Monoclinic Ca2Lu3ScO8 from first principles

This crystal was modelled from CaSc2O4 (Cmcm) by replacing 75% of the Sc by In in an ordered pattern, then replacing In by Lu.

Method
The geometry is from HSE06 (our DFT code, 420 eV cutoff) under symmetry constraints. Single-point runs followed with MS1 (VASP). Values from r2SCAN (our DFT code) and the machine-learned potential MACE-MPA-0 follow a separate relaxation.

Computing times, on virtual CPUs of a shared AMD EPYC server
Method | k-points | One run
HSE06 (our DFT code) | 10×10×3 | 4.1 min on 12 CPUs
r2SCAN (our DFT code) | 11×11×3 | 6.7 min on 1 CPU
MS1 (VASP) | 11×11×3 | not given
r2SCAN (our DFT code, second run) | 11×11×3 | 2.8 min on 2 CPUs
r2SCANh (our DFT code) | 6×6×2 | 3.6 min on 4 CPUs
MACE-MPA-0 | n/a | under 1 s on 1 CPU
One run is the wall time to compute the 14-atom cell from scratch, at fixed geometry with those k-points, plus any analysis of its bands, orbitals and charges, which differs between methods. Semilocal runs correct the energies, forces and stresses of r2SCANh (our DFT code) for a coarse k-mesh, and a single run's time leaves them out.

MS1 is a meta-GGA “made simple”, with one fitted parameter. MS1 typically makes a semiconductor's gap 0.6 eV too narrow.

Structure
The crystal is monoclinic (Cm). Its primitive cell in extended XYZ format, in Å:
14
Lattice="1.6054 -5.3251 0.0261 1.6054 5.3251 -0.0261 0 -0.0521 10.6771" pbc="T T T"
O 1.605 -5.373 10.626
O 1.605 -5.336 5.396
O 1.605 -0.428 2.649
O 1.605 0.41 8.086
O 1.605 -2.468 6.579
O 1.605 2.452 4.125
O 1.605 2.435 1.121
O 1.605 -2.638 9.491
Ca 1.605 -4.133 2.655
Ca 1.605 4.112 8.056
Lu 1.605 -1.421 0.743
Lu 1.605 1.405 6.166
Lu 1.605 -1.422 4.559
Sc 1.605 1.364 9.878

Ca has 6 O at 2.28 to 2.57 Å; Lu has 6 O at 2.15 to 2.30 Å; Sc has 6 O at 2.03 to 2.26 Å.

Stability
At 0 K, MACE-MPA-0 finds no imaginary vibration in a supercell of 56 atoms.

Properties
Property | Method and value
Band gap (eV) | HSE06 gives 4.68, r2SCAN gives 3.34, MS1 gives 3.39
Formation energy (eV/atom) | HSE06 gives −3.457, r2SCAN gives −3.646
Volume per atom (Å³) | HSE06 gives 13.04, r2SCAN gives 12.95, MACE-MPA-0 gives 13.09
Bulk modulus (GPa) | MACE-MPA-0 gives 134
Harmonic-mean electron mass (m_e) | r2SCAN gives 0.848

In HSE06 the gap is indirect.